HfPdMnGa (F-43m)

HfPdMnGa was modelled from HfPdNiGa (F-43m) by replacing Ni by Mn.

Our DFT code relaxed the cell in r2SCAN, with our DFT code's soft PAW datasets, plane waves to 500 eV, Gaussian smearing of 0.1 eV. That geometry also served for PBEsol+SOC (VASP). A copy was also relaxed with the hybrid HSE06 (our DFT code) and PBEsol (our DFT code).

Computing times, on virtual CPUs of a shared AMD EPYC server
Method | k-points | One run
r2SCAN (our DFT code) | 10×10×10 | 35 s on 1 CPU
PBEsol (our DFT code) | 10×10×10 | 20 s on 1 CPU
PBEsol+SOC (VASP) | 10×10×10 | not given
SCAN (VASP) | 10×10×10 | not given
rMS-RPBEl (VASP) | 10×10×10 | not given
HSE06 (our DFT code) | 8×8×8 | 52 s on 4 CPUs
RPA@PBEsol (VASP) | n/a | not given
One run is the wall time to compute the 4-atom cell from scratch, at fixed geometry with those k-points, plus any analysis of its bands, orbitals and charges, which differs between methods. The RPA's time for a cell covers about twenty starts of its program, on the primitive cell and several k-meshes, which count as one run.

The properties listed below are for a state with no moment on Mn. The formation energy's elemental references include antiferromagnetic fcc Mn. The Fermi velocity is from interpolated bands, which at times puts it 10 to 20% too low. HSE06 tends to make a metal's bands too wide and its moments too large, so a GGA is often nearer to measurement. The density of states is a broadened average over interpolated bands, and can be 20% or more from the value at the Fermi level itself.

The crystal is cubic (F-43m). Its primitive cell in fractional coordinates:
a, b, c = 4.389, 4.389, 4.389 Å; α, β, γ = 60°, 60°, 60°
Mn 0.75 0.75 0.75
Ga 0.5 0.5 0.5
Pd 0.25 0.25 0.25
Hf 0 0 0

At 0 K, PBEsol finds no imaginary vibration at the zone centre. The RPA's numerical error is about 5 meV per atom in a crystal with a clear gap and 15 in one without (40 in a magnetic metal), or at times three times that, so it doesn't resolve smaller differences. Its formation energies count from magnetic elements whose own energies can be 0.1 to 0.2 eV per atom off. In RPA@PBEsol (VASP), at the r2SCAN geometry and so with some strain energy, this crystal's formation energy from the elements is −0.406 eV/atom.

Property | r2SCAN | HSE06 | PBEsol | PBEsol+SOC
Formation energy (eV/atom) | −0.294 | −0.153 | −0.366 | n/a
Volume per atom (Å³) | 14.94 | 15.07 | 14.66 | n/a
Bulk modulus (GPa) | 176 | 171 | 181 | n/a
Density of states at E_F (states/eV per atom) | 0.16 | 0.05 | 0.39 | 0.42
Shear modulus (GPa) | 80 | 94 | 69 | n/a
Debye temperature from elasticity (K) | 357 | 387 | 332 | n/a
Highest phonon at Γ (cm⁻¹) | n/a | 231 | 212 | n/a
Mean Fermi velocity (10⁵ m/s) | 2.9 | n/a | 1.9 | n/a

It has no band gap in r2SCAN, and the states at the Fermi level are mainly Mn d and Hf d. It has none in HSE06 either. The machine-learned potential MACE-MPA-0 disagrees on the shear modulus, giving 23 GPa.